Relaxed structures from a DFT study of interstitial C in TiO2 (I41/amd)

They can include metastable forms and reference structures, such as a clean host or a free molecule. Learned potentials proposed many of the starting structures, and made any amorphous part.

A periodic cell (CO48Ti24, charge +4), relaxed in HSE06:
73
Lattice="0 0 9.58 -7.5551 7.5551 0 -9.4438 -1.8888 4.79" pbc="T T T"
Ti -7.475 6.625 1.171
Ti -3.729 2.885 1.265
O -9.396 6.688 1.592
O -5.623 2.921 1.669
O -11.408 6.73 3.113
O -7.535 2.892 3.22
O -3.736 2.889 3.201
O -7.572 6.616 3.156
Ti -9.381 2.841 3.633
Ti -5.623 2.907 3.64
Ti -9.404 6.641 3.626
Ti -5.665 -0.881 3.799
O -9.404 0.973 4.03
O -1.868 0.965 4.033
O -9.496 4.749 4.008
O -5.638 4.776 4.034
O -5.658 1.024 4.08
O -13.166 4.772 4.097
O -9.386 -0.911 5.575
O -5.684 -0.885 5.633
O -13.19 2.873 5.613
O -9.471 2.859 5.568
O -5.522 2.938 5.634
O -9.398 6.622 5.572
Ti -1.932 0.902 6.016
Ti -9.395 0.958 6.018
Ti -5.664 1.105 6.035
Ti -9.43 4.714 5.965
Ti -5.83 4.825 5.982
Ti -13.242 4.791 6.065
O -11.303 0.947 6.432
O -7.525 1.058 6.43
O -15.09 4.748 6.42
O -7.572 4.665 6.412
O -11.306 4.777 6.439
O -3.759 0.936 6.451
O -5.551 4.734 7.894
O -1.854 0.922 8.006
O -9.413 0.97 7.995
O -5.63 0.971 7.993
O -13.199 4.755 8.013
O -9.39 4.757 7.984
Ti -11.266 4.754 8.277
Ti -11.297 0.95 8.371
Ti -7.515 0.967 8.408
Ti -3.77 0.983 8.383
Ti -7.527 4.728 8.44
Ti -15.142 4.769 8.398
O -7.547 -0.914 8.798
O -7.487 2.855 8.845
O -3.732 2.856 8.839
O -7.449 6.636 8.793
O -11.238 2.91 8.882
O -11.265 6.595 8.894
O -15.431 4.773 10.33
O -11.431 0.932 10.389
O -7.404 0.941 10.397
O -3.866 1.013 10.412
O -7.542 4.749 10.368
O -11.4 4.744 10.627
Ti -7.737 -0.913 10.766
Ti -3.568 -0.711 10.808
Ti -11.088 2.642 10.794
Ti -7.425 2.83 10.796
C -12.678 4.753 10.869
O -13.201 3.598 10.997
O -13.193 5.907 10.96
O -9.475 -0.794 11.209
O -9.361 2.764 11.188
O -7.438 -0.88 12.668
O -11.389 2.792 12.675
Ti -9.439 -0.902 13.219
Ti -13.191 2.859 13.343

A periodic cell (CO48Ti24, charge +3, net moment 1 μB), relaxed in HSE06:
73
Lattice="0 0 9.58 -7.5551 7.5551 0 -9.4438 -1.8888 4.79" pbc="T T T"
Ti -3.799 2.841 1.219
Ti -7.527 6.348 1.234
O -5.654 2.803 1.628
O -9.411 6.666 1.586
O -7.579 2.772 3.196
O -3.808 2.773 3.192
O -7.543 6.57 3.153
O -11.329 6.658 3.167
Ti -9.462 3.087 3.519
Ti -9.438 6.722 3.526
Ti -5.639 -0.969 3.596
Ti -5.71 2.785 3.615
O -9.413 0.736 3.939
O -9.441 4.821 3.901
O -5.726 0.908 4.033
O -1.868 0.985 3.997
O -13.177 4.712 4.02
O -5.67 4.669 4.006
C -9.413 0.205 5.047
O -9.407 -0.967 5.384
O -9.455 3.028 5.486
O -9.508 6.645 5.526
O -5.761 -0.947 5.577
O -13.212 2.812 5.589
O -5.7 2.794 5.588
Ti -5.705 0.914 6.009
Ti -1.999 0.972 5.972
Ti -13.217 4.716 5.98
Ti -5.634 4.67 5.999
Ti -9.468 4.871 6.022
O -3.828 0.93 6.388
O -15.122 4.674 6.376
O -11.348 4.798 6.411
O -7.543 4.757 6.419
O -7.674 1.014 6.533
O -11.237 1.054 6.531
Ti -9.464 1.622 6.636
O -1.871 0.893 7.904
O -9.458 4.554 7.924
O -5.655 0.887 7.987
O -13.233 4.706 7.954
O -5.65 4.658 7.973
Ti -7.522 4.553 8.327
Ti -3.768 0.944 8.404
O -9.448 1.15 8.373
Ti -15.098 4.629 8.365
Ti -11.369 4.728 8.389
Ti -7.466 0.828 8.505
Ti -11.469 0.967 8.512
O -7.544 -1.004 8.788
O -3.733 2.816 8.816
O -11.439 2.858 8.843
O -7.594 6.435 8.783
O -11.296 6.606 8.802
O -7.454 2.773 8.853
O -15.041 4.653 10.336
O -11.398 0.943 10.43
O -7.522 0.863 10.431
O -3.734 0.954 10.358
O -7.568 4.624 10.424
O -11.305 4.737 10.382
Ti -7.437 -1.064 10.747
Ti -7.547 2.705 10.823
Ti -11.347 2.884 10.796
Ti -11.291 6.619 10.767
O -9.445 -1.153 11.025
O -5.631 -0.967 11.188
O -13.211 2.832 11.226
O -9.443 2.837 11.187
O -7.572 -1.081 12.7
Ti -9.432 -1.374 12.798
O -11.31 2.821 12.78
Ti -13.21 2.815 13.191

A periodic cell (CO48Ti24, charge +2), relaxed in HSE06:
73
Lattice="0 0 9.58 -7.5551 7.5551 0 -9.4438 -1.8888 4.79" pbc="T T T"
Ti -3.771 2.846 1.236
Ti -7.53 6.423 1.202
O -5.659 2.818 1.635
O -9.415 6.653 1.586
O -7.542 6.606 3.144
O -7.58 2.769 3.197
O -3.819 2.77 3.215
O -11.328 6.637 3.169
Ti -9.457 3.029 3.522
Ti -9.435 6.688 3.53
Ti -5.644 -0.968 3.596
Ti -5.7 2.78 3.617
O -9.427 0.678 3.902
O -9.431 4.795 3.902
O -5.732 0.905 4.035
O -1.918 0.964 4.004
O -13.17 4.708 4.022
O -5.691 4.675 4.003
C -9.436 0.266 5.101
O -9.423 -0.993 5.292
O -9.466 3.012 5.48
O -9.477 6.63 5.526
O -5.755 -0.946 5.584
O -13.24 2.82 5.585
O -5.67 2.804 5.585
Ti -5.714 0.922 6.025
Ti -1.989 0.967 5.976
Ti -13.221 4.721 5.981
Ti -5.642 4.679 5.995
Ti -9.467 4.856 6.009
O -3.826 0.924 6.395
O -15.125 4.693 6.378
O -7.55 4.734 6.412
O -11.347 4.794 6.408
O -11.304 1.117 6.565
O -7.604 1.083 6.567
Ti -9.455 1.581 6.592
O -1.884 0.847 7.897
O -9.458 4.576 7.925
O -5.633 0.897 8.011
O -5.653 4.642 7.972
O -13.227 4.678 7.956
O -9.447 1.006 8.334
Ti -7.532 4.568 8.335
Ti -3.764 0.943 8.405
Ti -15.105 4.637 8.367
Ti -11.36 4.724 8.393
Ti -7.477 0.842 8.503
Ti -11.447 0.947 8.506
O -7.498 -1.001 8.792
O -11.399 2.846 8.849
O -3.714 2.817 8.823
O -7.586 6.435 8.758
O -11.307 6.597 8.809
O -7.499 2.78 8.861
O -15.066 4.66 10.336
O -11.405 0.939 10.438
O -7.507 0.879 10.436
O -3.731 0.959 10.371
O -11.309 4.733 10.381
O -7.559 4.663 10.412
Ti -7.455 -1.041 10.748
Ti -7.535 2.743 10.818
Ti -11.346 2.873 10.796
Ti -11.304 6.62 10.77
O -9.439 -1.079 11.032
O -5.63 -0.96 11.186
O -13.216 2.849 11.222
O -9.444 2.838 11.187
O -7.55 -1.113 12.689
Ti -9.431 -1.332 12.829
O -11.312 2.814 12.779
Ti -13.212 2.809 13.194

A periodic cell (CO48Ti24, charge +1, net moment 1 μB), relaxed in HSE06:
73
Lattice="0 0 9.58 -7.5551 7.5551 0 -9.4438 -1.8888 4.79" pbc="T T T"
Ti -3.687 2.826 1.167
Ti -7.715 6.605 1.189
O -5.58 2.659 1.633
O -9.562 6.854 1.683
O -7.585 2.698 3.13
O -3.758 2.87 3.194
O -11.391 6.567 3.19
O -7.627 6.585 3.158
Ti -5.693 -0.954 3.601
Ti -5.602 2.828 3.638
Ti -9.51 6.675 3.609
Ti -9.405 2.884 3.716
O -9.437 0.914 4.004
O -5.65 0.924 4.022
O -1.917 0.99 4.042
O -13.221 4.688 3.992
O -5.743 4.687 3.984
O -9.433 4.756 3.994
O -13.284 2.807 5.547
O -9.471 2.84 5.542
O -9.495 -0.955 5.568
O -5.715 -0.958 5.567
O -5.687 2.82 5.566
O -9.503 6.643 5.585
Ti -9.439 0.889 5.951
Ti -5.654 0.899 5.982
Ti -1.88 1.002 5.997
Ti -13.317 4.695 5.968
Ti -5.775 4.687 5.992
Ti -9.544 4.8 5.978
O -11.403 4.743 6.349
O -7.571 0.941 6.395
O -11.323 0.953 6.402
O -3.78 1.001 6.384
O -15.165 4.748 6.394
O -7.593 4.712 6.418
O -9.447 0.944 7.947
O -5.674 0.906 7.947
O -13.273 4.681 7.933
O -9.541 4.688 7.864
O -5.641 4.669 7.943
O -1.893 0.925 7.961
Ti -7.576 0.912 8.338
Ti -15.175 4.707 8.315
Ti -11.401 4.761 8.335
Ti -3.784 0.946 8.355
Ti -11.307 0.994 8.412
Ti -7.648 4.691 8.387
O -7.579 -0.988 8.788
O -3.696 2.848 8.772
O -11.347 2.868 8.781
O -11.342 6.624 8.768
O -7.554 6.552 8.83
O -7.484 2.766 8.859
O -3.817 0.962 10.307
O -15.133 4.666 10.347
O -11.443 4.785 10.328
O -7.671 0.828 10.376
O -11.213 1.009 10.373
C -8.601 4.574 10.368
O -7.273 4.583 10.599
Ti -11.467 2.924 10.74
Ti -7.58 -1.081 10.783
Ti -7.321 2.527 10.82
Ti -11.4 6.654 10.77
O -9.205 3.505 10.874
O -9.46 -1.007 11.202
O -5.712 -0.898 11.197
O -13.227 2.835 11.15
O -11.176 2.831 12.604
O -7.582 -1.013 12.759
Ti -13.274 2.824 13.146
Ti -9.454 -0.965 13.176

A periodic cell (CO48Ti24), relaxed in HSE06:
73
Lattice="0 0 9.58 -7.5551 7.5551 0 -9.4438 -1.8888 4.79" pbc="T T T"
Ti -3.79 2.808 1.233
Ti -7.545 6.628 1.28
O -5.649 2.771 1.653
O -9.452 6.508 1.664
O -7.555 2.809 3.197
O -3.774 2.797 3.225
O -11.337 6.585 3.207
O -7.548 6.581 3.236
Ti -5.654 -0.981 3.616
Ti -5.679 2.786 3.615
Ti -9.449 6.576 3.631
Ti -9.436 2.876 3.652
C -9.269 0.814 3.976
O -5.682 0.906 4.044
O -1.885 0.918 4.036
O -13.209 4.688 4.034
O -5.659 4.671 4.028
O -9.403 4.727 4.083
O -5.656 -0.974 5.597
O -13.224 2.803 5.604
O -5.677 2.792 5.599
O -9.534 6.582 5.608
O -9.504 -1.008 5.678
O -9.474 2.814 5.659
Ti -5.646 0.909 6.021
Ti -1.866 0.9 5.99
Ti -13.212 4.689 6.018
Ti -5.627 4.683 6.021
Ti -9.429 4.701 6.057
Ti -9.436 0.924 6.184
O -3.771 0.936 6.438
O -15.094 4.708 6.449
O -7.539 4.726 6.442
O -11.324 0.931 6.456
O -7.546 0.897 6.456
O -11.336 4.701 6.45
O -9.43 0.917 8.046
O -5.643 0.904 8.011
O -1.859 0.937 7.979
O -13.212 4.685 7.992
O -9.428 4.676 8.017
O -5.643 4.67 7.987
Ti -11.371 0.93 8.448
Ti -3.744 0.923 8.409
Ti -7.522 4.634 8.416
Ti -15.089 4.653 8.414
Ti -11.332 4.711 8.406
Ti -7.499 0.886 8.453
O -7.523 -0.989 8.824
O -11.326 2.814 8.828
O -7.525 2.785 8.826
O -3.749 2.803 8.842
O -11.285 6.596 8.819
O -7.54 6.504 8.882
O -11.277 0.925 10.393
O -7.609 0.899 10.396
O -3.745 0.917 10.39
O -15.011 4.66 10.374
O -11.448 4.724 10.37
O -7.443 4.674 10.392
Ti -7.544 -0.994 10.779
Ti -11.279 2.855 10.792
Ti -7.592 2.865 10.806
Ti -11.328 6.591 10.806
O -9.434 -1.236 11.121
O -9.446 3.104 11.102
O -5.665 -0.932 11.226
O -13.201 2.775 11.234
O -9.44 1.02 12.376
O -7.557 -1.008 12.766
O -11.309 2.806 12.791
Ti -9.429 -1.193 13.111
Ti -13.196 2.8 13.192

A periodic cell (CO48Ti24, charge +3, net moment 1 μB), relaxed in HSE06:
73
Lattice="0 0 9.58 -7.5551 7.5551 0 -9.4438 -1.8888 4.79" pbc="T T T"
Ti -7.471 6.623 1.154
Ti -3.729 2.899 1.265
O -9.407 6.709 1.587
O -5.628 2.935 1.669
O -7.595 6.607 3.145
O -11.42 6.726 3.121
O -7.541 2.888 3.216
O -3.743 2.877 3.207
Ti -9.386 2.865 3.634
Ti -5.632 2.902 3.637
Ti -9.411 6.623 3.623
Ti -5.666 -0.895 3.802
O -9.401 0.975 4.026
O -1.875 0.954 4.047
O -9.498 4.745 3.987
O -5.659 4.766 4.018
O -5.67 1.02 4.079
O -13.178 4.774 4.077
O -9.395 -0.905 5.568
O -5.691 -0.882 5.637
O -13.196 2.885 5.625
O -9.471 2.856 5.565
O -5.495 2.928 5.627
O -9.379 6.604 5.575
Ti -1.931 0.877 6.02
Ti -9.398 0.96 6.015
Ti -5.658 1.097 6.031
Ti -9.471 4.712 6.018
Ti -5.817 4.814 5.973
Ti -13.206 4.795 6.104
O -11.305 0.952 6.437
O -7.524 1.062 6.424
O -7.539 4.643 6.382
O -15.119 4.756 6.394
O -11.314 4.787 6.372
O -3.758 0.917 6.458
O -5.513 4.735 7.872
O -1.846 0.93 8.008
O -9.413 0.96 7.989
O -5.635 0.983 7.988
O -13.285 4.757 7.993
O -9.312 4.767 7.953
Ti -11.285 4.75 8.349
Ti -11.305 0.946 8.382
Ti -7.521 0.968 8.403
Ti -3.771 0.984 8.397
Ti -7.525 4.734 8.42
Ti -15.158 4.765 8.379
O -7.566 -0.908 8.789
O -7.477 2.851 8.842
O -7.431 6.643 8.783
O -11.237 2.835 8.894
O -3.724 2.862 8.859
O -11.273 6.668 8.907
O -15.425 4.772 10.318
O -11.431 0.903 10.416
O -7.4 0.941 10.39
O -3.885 1.035 10.44
O -7.559 4.745 10.362
O -11.362 4.746 10.639
Ti -7.73 -0.923 10.752
Ti -3.577 -0.694 10.806
Ti -11.092 2.619 10.787
Ti -7.429 2.835 10.789
C -12.652 4.75 10.83
O -13.175 3.598 10.935
O -13.175 5.903 10.923
O -9.468 -0.804 11.203
O -9.361 2.75 11.185
O -7.431 -0.881 12.654
O -11.394 2.794 12.677
Ti -9.433 -0.888 13.214
Ti -13.184 2.882 13.352

A periodic cell (CO48Ti24, net moment 2 μB), relaxed in HSE06:
73
Lattice="0 0 9.58 -7.5551 7.5551 0 -9.4438 -1.8888 4.79" pbc="T T T"
Ti -3.763 2.802 1.244
Ti -7.542 6.542 1.29
O -5.662 2.765 1.661
O -9.448 6.541 1.655
O -7.567 2.833 3.203
O -3.781 2.803 3.231
O -11.337 6.607 3.208
O -7.547 6.59 3.219
Ti -5.671 -0.978 3.625
Ti -5.657 2.787 3.62
Ti -9.441 3.065 3.607
Ti -9.463 6.682 3.619
C -9.361 0.903 4.006
O -5.695 0.907 4.047
O -1.88 0.945 4.04
O -13.201 4.687 4.04
O -5.665 4.677 4.035
O -9.412 4.798 4.053
O -9.449 -1.057 5.585
O -5.649 -0.978 5.603
O -13.23 2.802 5.604
O -5.663 2.797 5.603
O -9.444 2.877 5.582
O -9.523 6.606 5.6
Ti -9.419 0.9 6.028
Ti -5.652 0.91 6.031
Ti -1.868 0.916 6.03
Ti -13.208 4.688 6.017
Ti -5.63 4.678 6.017
Ti -9.434 4.718 6.075
O -3.761 0.951 6.449
O -15.091 4.688 6.449
O -11.332 4.705 6.449
O -7.532 4.723 6.443
O -11.357 0.931 6.462
O -7.503 0.903 6.472
O -9.43 0.905 8.02
O -5.635 0.894 8.024
O -1.853 0.89 7.994
O -13.209 4.685 7.997
O -9.429 4.661 8.007
O -5.639 4.655 7.996
Ti -7.547 0.867 8.417
Ti -3.77 0.923 8.417
Ti -11.315 0.958 8.406
Ti -7.516 4.58 8.405
Ti -15.085 4.662 8.418
Ti -11.336 4.716 8.418
O -7.533 -0.998 8.835
O -11.321 2.819 8.832
O -7.53 2.765 8.832
O -3.726 2.804 8.839
O -7.565 6.462 8.843
O -11.291 6.588 8.826
O -11.266 0.932 10.403
O -7.609 0.894 10.406
O -3.766 0.914 10.393
O -15.016 4.661 10.38
O -11.424 4.718 10.378
O -7.457 4.661 10.39
Ti -7.564 -1.002 10.801
Ti -11.3 2.821 10.798
Ti -7.56 2.8 10.826
Ti -11.344 6.584 10.811
O -9.443 3.072 11.15
O -9.43 -1.234 11.153
O -5.672 -0.943 11.24
O -13.197 2.776 11.241
O -9.419 0.926 12.392
O -7.565 -1.042 12.791
O -11.3 2.839 12.791
Ti -9.439 -1.253 13.179
Ti -13.199 2.796 13.206

A periodic cell (CO48Ti24, charge +4), relaxed in DD-RSH-CAM:
73
Lattice="0 0 9.58 -7.5551 7.5551 0 -9.4438 -1.8888 4.79" pbc="T T T"
Ti -7.472 6.628 1.171
Ti -3.729 2.886 1.264
O -9.392 6.664 1.606
O -5.621 2.889 1.676
O -11.415 6.724 3.098
O -7.535 2.885 3.204
O -3.735 2.899 3.199
O -7.572 6.625 3.151
Ti -9.373 2.841 3.635
Ti -5.625 2.905 3.64
Ti -9.401 6.644 3.627
Ti -5.664 -0.882 3.8
O -9.407 0.973 4.039
O -1.879 0.97 4.039
O -9.485 4.75 4.022
O -5.645 4.776 4.035
O -5.647 1.024 4.097
O -13.168 4.768 4.106
O -9.397 -0.91 5.561
O -5.67 -0.887 5.631
O -13.201 2.873 5.612
O -9.449 2.861 5.558
O -5.557 2.93 5.62
O -9.429 6.625 5.559
Ti -1.931 0.906 6.015
Ti -9.395 0.961 6.021
Ti -5.666 1.095 6.039
Ti -9.432 4.719 5.971
Ti -5.832 4.822 5.977
Ti -13.24 4.79 6.058
O -11.302 0.968 6.448
O -7.523 1.035 6.442
O -7.572 4.703 6.417
O -15.091 4.761 6.426
O -11.305 4.764 6.443
O -3.757 0.965 6.467
O -5.547 4.73 7.877
O -1.859 0.935 7.995
O -9.415 0.97 7.98
O -5.632 0.966 7.993
O -13.203 4.756 8.001
O -9.389 4.75 7.978
Ti -11.269 4.752 8.276
Ti -11.291 0.957 8.376
Ti -7.52 0.966 8.41
Ti -3.771 0.987 8.394
Ti -7.529 4.729 8.434
Ti -15.144 4.772 8.393
O -7.547 -0.914 8.811
O -7.484 2.857 8.848
O -7.459 6.638 8.807
O -11.243 2.919 8.895
O -3.746 2.854 8.855
O -11.268 6.591 8.9
O -15.407 4.77 10.313
O -11.389 0.929 10.384
O -7.435 0.942 10.383
O -3.823 1.011 10.409
O -7.52 4.748 10.352
O -11.418 4.74 10.619
Ti -7.738 -0.921 10.768
Ti -11.082 2.648 10.795
Ti -7.424 2.828 10.79
Ti -11.116 6.834 10.804
C -12.682 4.752 10.87
O -13.202 3.611 10.999
O -13.19 5.896 10.968
O -9.472 -0.839 11.217
O -9.357 2.797 11.201
O -7.433 -0.874 12.661
O -11.4 2.789 12.665
Ti -9.446 -0.9 13.214
Ti -13.197 2.862 13.347

A periodic cell (CO48Ti24, charge +3, net moment 1 μB), relaxed in DD-RSH-CAM:
73
Lattice="0 0 9.58 -7.5551 7.5551 0 -9.4438 -1.8888 4.79" pbc="T T T"
Ti -3.807 2.841 1.218
Ti -7.531 6.337 1.247
O -5.657 2.791 1.639
O -9.414 6.653 1.599
O -7.544 6.575 3.147
O -7.579 2.78 3.187
O -3.806 2.791 3.184
O -11.33 6.653 3.157
Ti -9.459 3.104 3.521
Ti -9.443 6.719 3.532
Ti -5.64 -0.97 3.598
Ti -5.705 2.789 3.617
O -9.42 0.72 3.937
O -9.441 4.827 3.917
O -5.725 0.909 4.041
O -1.885 0.984 4.004
O -13.188 4.71 4.032
O -5.673 4.672 4.018
C -9.419 0.184 5.029
O -9.414 -0.98 5.358
O -9.453 3.025 5.49
O -9.508 6.646 5.523
O -5.748 -0.946 5.567
O -13.218 2.812 5.579
O -5.697 2.799 5.576
Ti -5.692 0.92 6.003
Ti -1.994 0.97 5.967
Ti -13.224 4.719 5.98
Ti -5.635 4.677 5.997
Ti -9.475 4.872 6.027
O -3.825 0.941 6.4
O -15.127 4.677 6.392
O -7.545 4.749 6.433
O -11.351 4.786 6.423
O -7.667 1.017 6.539
O -11.237 1.059 6.543
Ti -9.459 1.61 6.619
O -1.867 0.871 7.893
O -9.456 4.587 7.918
O -13.234 4.703 7.947
O -5.65 0.893 7.978
O -5.646 4.65 7.962
O -9.448 1.144 8.342
Ti -7.515 4.555 8.329
Ti -3.764 0.938 8.407
Ti -15.097 4.639 8.372
Ti -11.371 4.727 8.392
Ti -7.461 0.842 8.494
Ti -11.465 0.969 8.506
O -7.535 -0.997 8.799
O -3.726 2.814 8.828
O -7.578 6.428 8.796
O -11.308 6.605 8.814
O -7.467 2.774 8.859
O -11.427 2.858 8.853
O -3.729 0.953 10.35
O -15.042 4.657 10.331
O -11.388 0.944 10.419
O -7.526 0.867 10.416
O -7.559 4.62 10.421
O -11.314 4.737 10.372
Ti -7.44 -1.055 10.744
Ti -7.55 2.709 10.822
Ti -11.351 2.88 10.797
Ti -11.3 6.617 10.768
O -9.445 -1.15 11.035
O -5.636 -0.962 11.199
O -13.21 2.828 11.235
O -9.445 2.845 11.203
O -7.576 -1.084 12.688
Ti -9.432 -1.392 12.796
O -11.306 2.834 12.775
Ti -13.206 2.81 13.194

A periodic cell (CO48Ti24, charge +2), relaxed in DD-RSH-CAM:
73
Lattice="0 0 9.58 -7.5551 7.5551 0 -9.4438 -1.8888 4.79" pbc="T T T"
Ti -3.775 2.847 1.236
Ti -7.529 6.409 1.21
O -5.657 2.81 1.647
O -9.416 6.64 1.595
O -7.545 6.6 3.137
O -7.583 2.781 3.192
O -3.82 2.779 3.207
O -11.332 6.637 3.158
Ti -9.459 3.046 3.523
Ti -9.442 6.691 3.529
Ti -5.649 -0.967 3.597
Ti -5.699 2.786 3.619
O -9.431 0.649 3.91
O -9.437 4.802 3.914
O -5.733 0.909 4.046
O -1.92 0.966 4.005
O -13.181 4.71 4.035
O -5.685 4.68 4.016
C -9.439 0.236 5.097
O -9.425 -1.016 5.277
O -9.461 3.017 5.477
O -9.483 6.633 5.517
O -5.747 -0.945 5.574
O -13.24 2.818 5.574
O -5.672 2.805 5.574
Ti -5.703 0.928 6.024
Ti -1.986 0.969 5.967
Ti -13.221 4.722 5.982
Ti -5.638 4.681 5.995
Ti -9.469 4.859 6.014
O -3.822 0.942 6.403
O -15.122 4.691 6.392
O -7.546 4.734 6.423
O -11.346 4.786 6.42
O -11.307 1.12 6.575
O -7.595 1.087 6.578
Ti -9.454 1.569 6.57
O -1.887 0.829 7.879
O -9.459 4.602 7.919
O -13.231 4.685 7.948
O -5.634 0.892 8.003
O -5.651 4.639 7.96
O -9.448 1.011 8.309
Ti -7.528 4.569 8.332
Ti -3.764 0.94 8.404
Ti -15.104 4.644 8.371
Ti -11.366 4.724 8.394
Ti -7.475 0.847 8.501
Ti -11.446 0.952 8.502
O -7.507 -0.998 8.801
O -3.714 2.818 8.834
O -7.572 6.426 8.766
O -11.314 6.6 8.819
O -7.503 2.78 8.872
O -11.394 2.85 8.861
O -15.062 4.662 10.329
O -11.393 0.943 10.427
O -7.511 0.883 10.428
O -3.724 0.956 10.359
O -11.317 4.733 10.371
O -7.554 4.655 10.408
Ti -7.458 -1.036 10.749
Ti -7.534 2.74 10.822
Ti -11.347 2.873 10.797
Ti -11.307 6.618 10.77
O -9.442 -1.082 11.04
O -5.631 -0.954 11.195
O -13.212 2.841 11.233
O -9.443 2.846 11.2
O -7.549 -1.113 12.676
Ti -9.43 -1.341 12.834
O -11.313 2.824 12.773
Ti -13.212 2.81 13.194

A periodic cell (CO48Ti24, charge +1, net moment 1 μB), relaxed in DD-RSH-CAM:
73
Lattice="0 0 9.58 -7.5551 7.5551 0 -9.4438 -1.8888 4.79" pbc="T T T"
Ti -3.689 2.834 1.158
Ti -7.768 6.653 1.213
O -5.586 2.712 1.628
O -9.586 7.029 1.721
O -7.607 2.71 3.088
O -7.652 6.556 3.143
O -3.764 2.844 3.181
O -11.394 6.549 3.183
Ti -5.695 -0.978 3.597
Ti -5.602 2.805 3.621
Ti -9.524 6.683 3.622
Ti -9.403 2.866 3.739
O -9.43 0.91 4.034
O -5.666 0.918 4.012
O -13.214 4.687 4.002
O -9.454 4.748 4.023
O -5.717 4.679 3.981
O -1.915 0.989 4.071
O -5.72 -0.963 5.55
O -13.258 2.812 5.541
O -5.672 2.807 5.54
O -9.475 -0.948 5.576
O -9.473 2.835 5.555
O -9.498 6.648 5.589
Ti -5.75 4.688 5.945
Ti -9.446 0.898 5.967
Ti -5.657 0.9 5.975
Ti -1.882 1.001 6.009
Ti -13.305 4.695 5.975
Ti -9.529 4.805 5.993
O -7.57 4.707 6.339
O -11.327 0.939 6.409
O -7.571 0.938 6.402
O -3.78 0.988 6.389
O -15.183 4.725 6.4
O -11.399 4.748 6.361
O -9.453 0.941 7.946
O -5.674 0.89 7.924
O -13.275 4.704 7.917
O -9.542 4.699 7.892
O -5.577 4.669 7.902
O -1.896 0.944 7.961
Ti -7.572 0.892 8.325
Ti -15.166 4.703 8.294
Ti -7.559 4.686 8.304
Ti -11.373 4.765 8.334
Ti -3.788 0.943 8.354
Ti -11.313 0.987 8.412
O -7.606 -1.004 8.785
O -3.692 2.85 8.782
O -11.359 2.867 8.781
O -11.332 6.637 8.788
O -7.474 2.728 8.859
O -7.617 6.56 8.879
O -3.878 0.975 10.29
O -15.126 4.665 10.326
O -11.412 4.792 10.322
O -7.616 0.804 10.362
O -11.226 1.013 10.358
O -7.369 4.571 10.574
Ti -11.464 2.926 10.724
C -8.665 4.621 10.66
Ti -7.581 -1.092 10.783
Ti -7.305 2.51 10.772
O -9.207 3.472 10.839
Ti -11.396 6.671 10.775
O -13.203 2.845 11.143
O -9.458 -0.995 11.221
O -5.711 -0.922 11.206
O -11.146 2.824 12.584
O -7.587 -1.044 12.751
Ti -13.252 2.823 13.14
Ti -9.453 -0.979 13.183

A periodic cell (CO48Ti24), relaxed in DD-RSH-CAM:
73
Lattice="0 0 9.58 -7.5551 7.5551 0 -9.4438 -1.8888 4.79" pbc="T T T"
Ti -3.786 2.809 1.233
Ti -7.545 6.626 1.28
O -5.644 2.787 1.662
O -9.451 6.533 1.672
O -7.552 2.814 3.187
O -3.772 2.799 3.215
O -11.338 6.583 3.2
O -7.548 6.578 3.225
Ti -5.655 -0.982 3.616
Ti -5.676 2.79 3.614
Ti -9.434 2.877 3.643
Ti -9.448 6.577 3.631
C -9.28 0.814 3.97
O -1.89 0.918 4.048
O -13.211 4.689 4.046
O -5.659 4.673 4.04
O -5.683 0.907 4.052
O -9.41 4.728 4.087
O -5.661 -0.974 5.588
O -13.217 2.803 5.594
O -5.666 2.792 5.59
O -9.511 6.581 5.598
O -9.484 -1.01 5.671
O -9.473 2.815 5.651
Ti -5.647 0.91 6.021
Ti -1.868 0.896 5.992
Ti -13.212 4.689 6.019
Ti -5.631 4.682 6.022
Ti -9.431 4.696 6.055
Ti -9.433 0.925 6.185
O -3.772 0.927 6.447
O -11.32 0.927 6.469
O -7.545 0.905 6.469
O -15.094 4.698 6.458
O -11.335 4.707 6.459
O -7.54 4.713 6.453
O -9.429 0.915 8.037
O -5.644 0.905 8
O -1.862 0.916 7.971
O -13.212 4.683 7.984
O -9.43 4.68 8.006
O -5.645 4.669 7.981
Ti -3.747 0.92 8.41
Ti -7.525 4.634 8.417
Ti -15.09 4.655 8.414
Ti -11.332 4.709 8.408
Ti -11.371 0.929 8.45
Ti -7.498 0.888 8.455
O -7.52 -0.989 8.834
O -11.329 2.814 8.839
O -7.525 2.785 8.836
O -3.744 2.803 8.848
O -11.296 6.596 8.832
O -7.537 6.502 8.887
O -11.29 0.923 10.386
O -7.594 0.898 10.387
O -3.755 0.918 10.382
O -15.032 4.661 10.366
O -11.419 4.724 10.364
O -7.467 4.673 10.384
Ti -7.543 -0.996 10.779
Ti -11.281 2.855 10.792
Ti -7.59 2.864 10.805
Ti -11.329 6.592 10.808
O -9.434 -1.211 11.133
O -9.445 3.081 11.107
O -5.664 -0.947 11.235
O -13.205 2.791 11.242
O -9.449 1.031 12.382
O -7.557 -1.015 12.754
O -11.312 2.818 12.779
Ti -9.428 -1.199 13.11
Ti -13.196 2.801 13.191
